Relaxed structures: CoGa2

Films of CoGa2 with (001) faces were cut to different thicknesses. Each has the bulk's composition, and bare surfaces. The in-plane lattice was held at the bulk's, and all atoms relaxed.

The (001) surface of CoGa2 (P4/mmm), 5.7 Å film, relaxed in PBE (GPAW):
3
Lattice="2.7807 0 0 0 2.7807 0 0 0 16.1354" pbc="T T F"
Ga 1.39 1.39 6.483
Co 0 0 8.068
Ga 1.39 1.39 9.652

The (001) surface of CoGa2 (P4/mmm), 11.4 Å film, relaxed in PBE (GPAW):
6
Lattice="2.7807 0 0 0 2.7807 0 0 0 21.8437" pbc="T T F"
Ga 1.39 1.39 6.532
Co 0 0 8.086
Ga 1.39 1.39 9.647
Ga 1.39 1.39 12.197
Co 0 0 13.758
Ga 1.39 1.39 15.312

The (001) surface of CoGa2 (P4/mmm), 17.1 Å film, relaxed in PBE (GPAW):
9
Lattice="2.7807 0 0 0 2.7807 0 0 0 27.5521" pbc="T T F"
Ga 1.39 1.39 6.546
Co 0 0 8.088
Ga 1.39 1.39 9.669
Ga 1.39 1.39 12.225
Co 0 0 13.776
Ga 1.39 1.39 15.327
Ga 1.39 1.39 17.883
Co 0 0 19.464
Ga 1.39 1.39 21.006

The (001) surface of CoGa2 (P4/mmm), 22.8 Å film, relaxed in PBE (GPAW):
12
Lattice="2.7807 0 0 0 2.7807 0 0 0 33.2605" pbc="T T F"
Ga 1.39 1.39 6.548
Co 0 0 8.094
Ga 1.39 1.39 9.673
Ga 1.39 1.39 12.235
Co 0 0 13.781
Ga 1.39 1.39 15.351
Ga 1.39 1.39 17.909
Co 0 0 19.479
Ga 1.39 1.39 21.026
Ga 1.39 1.39 23.587
Co 0 0 25.166
Ga 1.39 1.39 26.713
